Computed properties of Sn5Se5S (Cm)

This crystal was derived from Ge5Se6 (C2/m) by replacing 16.7% of the Se by S in an ordered pattern, then replacing Ge by Sn.

How was it computed?
The geometry is from PBEsol (VASP, 500 eV cutoff) under symmetry constraints. Single-point runs followed with the hybrid HSE06 (VASP). Values from the machine-learned potential PET-OMAD-S and r2SCAN (GPAW) follow a separate relaxation.

Computing times, on virtual CPUs of a shared Intel Xeon server
Method | k-points | One run
PBEsol (VASP) | 6×6×5 | not given
r2SCAN (GPAW) | 6×6×5 | 9.4 min on 8 CPUs
HSE06 (VASP) | 6×6×6 | not given
PET-OMAD-S | n/a | under 1 s on 1 CPU
One run is the wall time to compute the 11-atom cell from scratch, at fixed geometry with those k-points, plus any analysis of its bands, orbitals and charges, which differs between methods. HSE06 (VASP) takes its exact exchange from every second k-point along each axis.

The formation energy's elemental references include the S8 molecule. HSE06 tends to make a metal's bands too wide and its moments too large, so a GGA is often nearer to measurement. The density of states is a broadened average over interpolated bands, and can be 20% or more from the value at the Fermi level itself.

Where are the atoms?
Monoclinic, Cm (No. 8), with a = 7.107 Å, b = 12.196 Å, c = 7.102 Å, β = 109.6°
Sn 2a (0.004, 0, 0.999), 4b (0.497, 0.1656, 0.998), 4b (0.007, 0.1606, 0.505)
S 2a (0.229, 0, 0.748)
Se 2a (0.758, 0, 0.257), 4b (0.246, 0.1698, 0.246), 4b (0.254, 0.3319, 0.749)

What does the calculation predict?
Property | PBEsol | HSE06 | PET-OMAD-S | r2SCAN
Formation energy (eV/atom) | −0.414 | n/a | −0.423 | −0.402
Volume per atom (Å³) | 26.36 | n/a | 26.17 | 27.24
Bulk modulus (GPa) | n/a | n/a | 39 | n/a
Density of states within 0.4 eV of E_F (states/eV per atom) | 0.39 | 0.31 | n/a | 0.36

It has no band gap in PBEsol, and the states at the Fermi level are mainly Se p and Sn s. It has none in HSE06 either.

What is known of its stability?
At 0 K, PET-OMAD-S finds no imaginary vibration at the zone centre.